Relaxed structures: Sn2WMoS8

In Sn2WMoS8, every S atom was replaced by Se or Te. Each began in the structure of Sn2WMoS8, and the atoms and the lattice relaxed within its symmetry.

Sn2WMoSe8 (P3m1), relaxed in rVV10:
{"group": "P3m1", "cell": {"a": 3.587, "c": 25.65}, "sites": [["Mo", "1a", 0, 0, 0.8756], ["Se", "1a", 0, 0, 0.0604], ["Se", "1a", 0, 0, 0.1866], ["Se", "1a", 0, 0, 0.5526], ["Se", "1a", 0, 0, 0.6947], ["Se", "1b", "1/3", "2/3", 0.3062], ["Se", "1b", "1/3", "2/3", 0.4484], ["Se", "1b", "1/3", "2/3", 0.8125], ["Se", "1b", "1/3", "2/3", 0.9385], ["Sn", "1a", 0, 0, 0.3767], ["Sn", "1b", "1/3", "2/3", 0.6242], ["W", "1b", "1/3", "2/3", 0.1235]]}

Sn2WMoTe8 (P3m1), unstable to distortion according to a learned potential, relaxed in rVV10:
{"group": "P3m1", "cell": {"a": 3.689, "c": 29.984}, "sites": [["Mo", "1a", 0, 0, 0.8831], ["Sn", "1a", 0, 0, 0.369], ["Sn", "1b", "1/3", "2/3", 0.6313], ["Te", "1a", 0, 0, 0.0567], ["Te", "1a", 0, 0, 0.1764], ["Te", "1a", 0, 0, 0.5552], ["Te", "1a", 0, 0, 0.7078], ["Te", "1b", "1/3", "2/3", 0.2925], ["Te", "1b", "1/3", "2/3", 0.4451], ["Te", "1b", "1/3", "2/3", 0.8234], ["Te", "1b", "1/3", "2/3", 0.9429], ["W", "1b", "1/3", "2/3", 0.1166]]}

Sn2WMoSe8 (P3m1), held on the lattice of Sn2WMoS8, relaxed in r2SCAN+rVV10:
{"group": "P3m1", "cell": {"a": 3.373, "c": 24.661}, "sites": [["Mo", "1a", 0, 0, 0.8765], ["Se", "1a", 0, 0, 0.057], ["Se", "1a", 0, 0, 0.1888], ["Se", "1a", 0, 0, 0.5533], ["Se", "1a", 0, 0, 0.6989], ["Se", "1b", "1/3", "2/3", 0.3018], ["Se", "1b", "1/3", "2/3", 0.4473], ["Se", "1b", "1/3", "2/3", 0.8108], ["Se", "1b", "1/3", "2/3", 0.9421], ["Sn", "1a", 0, 0, 0.3742], ["Sn", "1b", "1/3", "2/3", 0.6265], ["W", "1b", "1/3", "2/3", 0.1228]]}

Sn2WMoSe8 (P3m1), held on the lattice of Sn2WMoS8, relaxed in rVV10:
{"group": "P3m1", "cell": {"a": 3.431, "c": 24.467}, "sites": [["Mo", "1a", 0, 0, 0.8765], ["Se", "1a", 0, 0, 0.0555], ["Se", "1a", 0, 0, 0.1901], ["Se", "1a", 0, 0, 0.5477], ["Se", "1a", 0, 0, 0.7013], ["Se", "1b", "1/3", "2/3", 0.2995], ["Se", "1b", "1/3", "2/3", 0.4532], ["Se", "1b", "1/3", "2/3", 0.8094], ["Se", "1b", "1/3", "2/3", 0.9433], ["Sn", "1a", 0, 0, 0.3746], ["Sn", "1b", "1/3", "2/3", 0.6262], ["W", "1b", "1/3", "2/3", 0.1227]]}
